Computed properties of Ni2CoPd (P4/mmm)

This crystal was modelled from Fe2CoPd (P4/mmm; itself made from CoFe by substitution) by replacing Fe by Ni.

The geometry is from PBE (GPAW, 650 eV cutoff) under symmetry constraints. Values from the machine-learned potential PET-OMat-S follow a separate relaxation.

Computing times, on virtual CPUs of a shared server
Method | k-points | One run
PBE (GPAW) | 13×13×5 | 1.9 min on 6 CPUs
PET-OMat-S | n/a | under 1 s on 1 CPU
One run is the wall time to compute the 4-atom cell from scratch, at fixed geometry with those k-points, plus any analysis of its bands, orbitals and charges, which differs between methods.

The density of states is a broadened average over interpolated bands, and can be 20% or more from the value at the Fermi level itself. In a related crystal, the spin moment per atom still moved on a denser k-mesh. The Fermi velocity is from interpolated bands, which at times puts it 10 to 20% too low. The spins were started parallel, and another order may lie lower.

data_Ni2CoPd
_symmetry_space_group_name_H-M 'P4/mmm'
_symmetry_Int_Tables_number 123
_cell_length_a 2.611
_cell_length_b 2.611
_cell_length_c 7.114
_cell_angle_alpha 90
_cell_angle_beta 90
_cell_angle_gamma 90
loop_
_atom_site_label
_atom_site_fract_x
_atom_site_fract_y
_atom_site_fract_z
Ni1 0 0 0.23
Co1 0.5 0.5 0
Pd1 0.5 0.5 0.5

At 0 K, PET-OMat-S finds no imaginary vibration in a supercell of 64 atoms. In PBE it is unstable against its elements.

Formation energy (eV/atom): PBE gives 0.023, PET-OMat-S gives 0.017
Spin moment per atom (μB): PBE gives 0.84
Volume per atom (Å³): PBE gives 12.12, PET-OMat-S gives 12.00
Bulk modulus (GPa): PET-OMat-S gives 189
Density of states at E_F (states/eV per atom): PBE gives 1.18
Mean Fermi velocity (10⁵ m/s): PBE gives 2.9

It has no band gap in PBE, and the states at the Fermi level are mainly Ni d and Co d.